Relaxed structures: VRuSi

In VRuSi, every V atom was replaced by Nb, Mo or W. Each began in the structure of VRuSi, and the atoms and the lattice relaxed within its symmetry.

VRuSi (F-43m), relaxed in r2SCAN+rVV10 (VASP):
{"group": "F-43m", "cell": {"a": 5.677}, "sites": [["Ru", "4a", 0, 0, 0], ["Si", "4c", 0.25, 0.25, 0.25], ["V", "4d", 0.25, 0.25, 0.75]]}

NbRuSi (F-43m), relaxed in PBE (ABINIT):
{"group": "F-43m", "cell": {"a": 5.911}, "sites": [["Nb", "4d", 0.25, 0.25, 0.75], ["Ru", "4a", 0, 0, 0], ["Si", "4c", 0.25, 0.25, 0.25]]}

NbRuSi (F-43m), relaxed in r2SCAN+rVV10 (VASP):
{"group": "F-43m", "cell": {"a": 5.878}, "sites": [["Nb", "4d", 0.25, 0.25, 0.75], ["Ru", "4a", 0, 0, 0], ["Si", "4c", 0.25, 0.25, 0.25]]}

MoRuSi (F-43m), relaxed in r2SCAN+rVV10 (VASP):
{"group": "F-43m", "cell": {"a": 5.775}, "sites": [["Mo", "4d", 0.25, 0.25, 0.75], ["Ru", "4a", 0, 0, 0], ["Si", "4c", 0.25, 0.25, 0.25]]}

WRuSi (F-43m), relaxed in PBE (ABINIT):
{"group": "F-43m", "cell": {"a": 5.824}, "sites": [["Ru", "4a", 0, 0, 0], ["Si", "4c", 0.25, 0.25, 0.25], ["W", "4d", 0.25, 0.25, 0.75]]}

WRuSi (F-43m), relaxed in r2SCAN+rVV10 (VASP):
{"group": "F-43m", "cell": {"a": 5.79}, "sites": [["Ru", "4a", 0, 0, 0], ["Si", "4c", 0.25, 0.25, 0.25], ["W", "4d", 0.25, 0.25, 0.75]]}

NbRuSi (F-43m), held on the lattice of VRuSi, relaxed in PBEsol (Quantum ESPRESSO):
{"group": "F-43m", "cell": {"a": 5.657}, "sites": [["Nb", "4d", 0.25, 0.25, 0.75], ["Ru", "4a", 0, 0, 0], ["Si", "4c", 0.25, 0.25, 0.25]]}

NbRuSi (F-43m), held on the lattice of VRuSi, relaxed in PBE (ABINIT):
{"group": "F-43m", "cell": {"a": 5.718}, "sites": [["Nb", "4d", 0.25, 0.25, 0.75], ["Ru", "4a", 0, 0, 0], ["Si", "4c", 0.25, 0.25, 0.25]]}

NbRuSi (F-43m), held on the lattice of VRuSi, relaxed in r2SCAN+rVV10 (VASP):
{"group": "F-43m", "cell": {"a": 5.677}, "sites": [["Nb", "4d", 0.25, 0.25, 0.75], ["Ru", "4a", 0, 0, 0], ["Si", "4c", 0.25, 0.25, 0.25]]}
